Relaxed structures: MgO

In MgO, a fraction x of the Mg atoms was replaced by Ba. Every composition used one cell of 8 atoms with 4 of these sites, and the atoms and the lattice relaxed.

MgO (Fm-3m), relaxed in vdW-DF2 (SIESTA):
{"group": "Fm-3m", "cell": {"a": 4.317}, "sites": [["Mg", "4a", 0, 0, 0], ["O", "4b", 0, 0, 0.5]]}

BaMg3O4 (Pm-3m), unstable to distortion according to a learned potential, relaxed in HSE06 (our DFT code):
{"group": "Pm-3m", "cell": {"a": 4.759}, "sites": [["Ba", "1a", 0, 0, 0], ["Mg", "3c", 0, 0.5, 0.5], ["O", "1b", 0.5, 0.5, 0.5], ["O", "3d", 0, 0, 0.5]]}

BaMg3O4 (Pm-3m), unstable to distortion according to a learned potential, relaxed in PBEsol (VASP):
{"group": "Pm-3m", "cell": {"a": 4.754}, "sites": [["Ba", "1a", 0, 0, 0], ["Mg", "3c", 0, 0.5, 0.5], ["O", "1b", 0.5, 0.5, 0.5], ["O", "3d", 0, 0, 0.5]]}

BaMg3O4 (Pm-3m), unstable to distortion according to a learned potential, relaxed in vdW-DF2 (SIESTA):
{"group": "Pm-3m", "cell": {"a": 4.905}, "sites": [["Ba", "1a", 0, 0, 0], ["Mg", "3c", 0, 0.5, 0.5], ["O", "1b", 0.5, 0.5, 0.5], ["O", "3d", 0, 0, 0.5]]}

BaMgO2 (P4/mmm), relaxed in HSE06 (our DFT code):
{"group": "P4/mmm", "cell": {"a": 3.62, "c": 5.052}, "sites": [["Ba", "1a", 0, 0, 0], ["Mg", "1d", 0.5, 0.5, 0.5], ["O", "1b", 0, 0, 0.5], ["O", "1c", 0.5, 0.5, 0]]}

BaMgO2 (P4/mmm), relaxed in vdW-DF2 (SIESTA):
{"group": "P4/mmm", "cell": {"a": 3.738, "c": 5.21}, "sites": [["Ba", "1a", 0, 0, 0], ["Mg", "1d", 0.5, 0.5, 0.5], ["O", "1b", 0, 0, 0.5], ["O", "1c", 0.5, 0.5, 0]]}

Ba3MgO4 (Pm-3m), unstable to distortion according to a learned potential, relaxed in HSE06 (our DFT code):
{"group": "Pm-3m", "cell": {"a": 5.34}, "sites": [["Ba", "3d", 0, 0, 0.5], ["Mg", "1b", 0.5, 0.5, 0.5], ["O", "1a", 0, 0, 0], ["O", "3c", 0, 0.5, 0.5]]}

Ba3MgO4 (Pm-3m), unstable to distortion according to a learned potential, relaxed in PBEsol (VASP):
{"group": "Pm-3m", "cell": {"a": 5.31}, "sites": [["Ba", "3d", 0, 0, 0.5], ["Mg", "1b", 0.5, 0.5, 0.5], ["O", "1a", 0, 0, 0], ["O", "3c", 0, 0.5, 0.5]]}

Ba3MgO4 (Pm-3m), unstable to distortion according to a learned potential, relaxed in vdW-DF2 (SIESTA):
{"group": "Pm-3m", "cell": {"a": 5.507}, "sites": [["Ba", "3d", 0, 0, 0.5], ["Mg", "1b", 0.5, 0.5, 0.5], ["O", "1a", 0, 0, 0], ["O", "3c", 0, 0.5, 0.5]]}

BaO (Fm-3m), relaxed in vdW-DF2 (SIESTA):
{"group": "Fm-3m", "cell": {"a": 5.691}, "sites": [["Ba", "4a", 0, 0, 0], ["O", "4b", 0, 0, 0.5]]}
